Computed properties of Co3Cu3Sn2 (Pm)

The starting structure is that of Cu3Sn (Pmmn), with half of the Cu replaced by Co in one ordered arrangement.

How was it computed?
Structure relaxed by PBEsol in a DFT program.

Computing times, on virtual CPUs of a shared AMD EPYC server
Method | k-points | One run
PBEsol | 8×8×7 | 2.3 min on 2 CPUs
r2SCAN | 8×8×7 | 2.6 min on 2 CPUs
PBEsol+DMFT (w2dynamics) | 8×8×6 | not given
One run is the wall time to compute the 8-atom cell from scratch, at fixed geometry with those k-points, plus any analysis of its bands, orbitals and charges, which differs between methods. DMFT's k-points and times are for primitive cells, which can have fewer atoms, and one run covers its bands and all the iterations of its loop.

The density of states is a broadened average over interpolated bands, and can be 20% or more from the value at the Fermi level itself. The spins were started parallel, and another order may lie lower.

Where are the atoms?
data_Co3Cu3Sn2
_symmetry_space_group_name_H-M 'Pm'
_symmetry_Int_Tables_number 6
_cell_length_a 4.374
_cell_length_b 4.237
_cell_length_c 5.542
_cell_angle_alpha 90
_cell_angle_beta 90.05
_cell_angle_gamma 90
loop_
_atom_site_label
_atom_site_fract_x
_atom_site_fract_y
_atom_site_fract_z
Co1 0.8048 0 0.249
Co2 0.807 0 0.7526
Co3 0.1959 0.5 0.7477
Cu1 0.7133 0.5 0.0021
Cu2 0.1875 0.5 0.2509
Cu3 0.2884 0 0.4971
Sn1 0.6982 0.5 0.5076
Sn2 0.3048 0 0.993

What does the calculation predict?
Property | PBEsol
Formation energy (eV/atom) | 0.044
Spin moment per atom (μB) | 0.07
Volume per atom (Å³) | 12.84
Density of states at E_F (states/eV per atom) | 0.72

It has no band gap in PBEsol, and the states at the Fermi level are mainly Co d. The hybrid HSE06 in a DFT program has no result, as its electronic state failed the program's own checks. The hybrid HISS in a DFT program has no result, as its electronic state failed the program's own checks. Dynamical mean-field theory (PBEsol+DMFT in w2dynamics; U = 7.3 eV and J = 0.88 eV on Co d) describes the paramagnet at 600 K. Such results depend on U and J. The paramagnet is a Fermi liquid. It has a mass enhancement of 1.6 and no large unscreened d moment.

What is known of its stability?
r2SCAN in a DFT program and the machine-learned potential MACE-MPA-0 relax the crystal into a higher symmetry, or very nearly so. In PBEsol it is unstable against its elements.